Relaxed structures: HfZrO4

In HfZrO4, every Zr atom was replaced by Ti, Ge or Sn. Each began in the structure of HfZrO4, and the atoms and the lattice relaxed within its symmetry.

HfTiO4 (Pc), held on the lattice of HfZrO4, relaxed in PBEsol (VASP):
{"group": "Pc", "cell": {"a": 5.047, "b": 5.026, "c": 5.231, "beta": 90.2}, "sites": [["Hf", "2a", 0.7568, 0.2722, 0.0346], ["O", "2a", 0.1065, 0.0302, 0.119], ["O", "2a", 0.4893, 0.4568, 0.6987], ["O", "2a", 0.595, 0.0565, 0.3463], ["O", "2a", 0.9852, 0.4548, 0.3462], ["Ti", "2a", 0.2791, 0.2395, 0.4553]]}
